Monoclinic VHf2S2Se4 from first principles

VHf2S2Se4 was built from SnPt2S2Se4 (C2; itself made from PtSe2 by substitution) by replacing Pt by Hf, then replacing Sn by V.

Method
Our DFT code relaxed the cell in r2SCAN+rVV10, with our DFT code's soft PAW datasets, plane waves to 500 eV, Gaussian smearing of 0.1 eV. That geometry also served for the hybrid HSE06 (our DFT code). A copy was also relaxed with rVV10 (our DFT code).

Computing times, on virtual CPUs of a shared AMD EPYC server
Method | k-points | One run
r2SCAN+rVV10 (our DFT code) | 6×6×6 | 2.3 min on 4 CPUs
rVV10 (our DFT code) | 6×6×6 | 1.8 min on 2 CPUs
r2SCAN (VASP) | 6×6×6 | not given
r2SCAN+SOC (VASP) | 6×6×6 | not given
HSE06 (our DFT code) | 6×6×6 | 2.8 min on 16 CPUs
PBEsol+DMFT (w2dynamics) | 6×6×6 | not given
One run is the wall time to compute the 9-atom cell from scratch, at fixed geometry with those k-points, plus any analysis of its bands, orbitals and charges, which differs between methods. DMFT's k-points and times are for primitive cells, which can have fewer atoms, and one run covers its bands and all the iterations of its loop.

r2SCAN+rVV10 tends to overstate a metal's moments. The formation energy's elemental references include the S8 molecule. HSE06 tends to make a metal's bands too wide and its moments too large, so a GGA is often nearer to measurement. The density of states is a broadened average over interpolated bands, and can be 20% or more from the value at the Fermi level itself. Bulk VHf2S2Se4 was computed with parallel spins. At its relaxed geometry under rVV10, the lower of two antiparallel starts ends about 50 meV per magnetic atom higher, and no other order was tried.

Structure
The crystal is monoclinic (C2). Its primitive cell in fractional coordinates:
a, b, c = 6.256, 6.256, 6.056 Å; α, β, γ = 90.04°, 90.04°, 119.8°
S 0.0026 0.3264 0.2302
S 0.6736 0.9974 0.7698
Se 0.3225 0.3228 0.7407
Se 0.9975 0.6828 0.7424
Se 0.6772 0.6775 0.2593
Se 0.3172 0.0025 0.2576
V 0.0006 0.9994 0
Hf 0.6731 0.3269 0
Hf 0.3356 0.6644 0

Properties
Formation energy (eV/atom): r2SCAN+rVV10 gives −1.367, rVV10 gives −1.147
Spin moment per atom (μB): r2SCAN+rVV10 gives 0.12, HSE06 gives 0.11, rVV10 gives 0.12
Volume per atom (Å³): r2SCAN+rVV10 gives 22.85, rVV10 gives 23.28
Density of states at E_F (states/eV per atom): r2SCAN+rVV10 gives 0.32, HSE06 gives 0.04, rVV10 gives 0.46

It has no band gap in r2SCAN+rVV10. It has none in HSE06 either. Dynamical mean-field theory (PBEsol+DMFT in w2dynamics; U = 4.9 eV and J = 0.64 eV on V d; a static U of 3 eV on S p and 3 eV on Se p) describes the paramagnet at 600 K. Such results depend on U and J, and some true Mott insulators stay metals. The paramagnet is a metal whose quasiparticles are damped, so its mass enhancement is rough. It has a mass enhancement of 2.1 and unscreened d moments of up to 1.2 μB.

Stability
At 0 K, r2SCAN+rVV10 finds no imaginary vibration at the zone centre.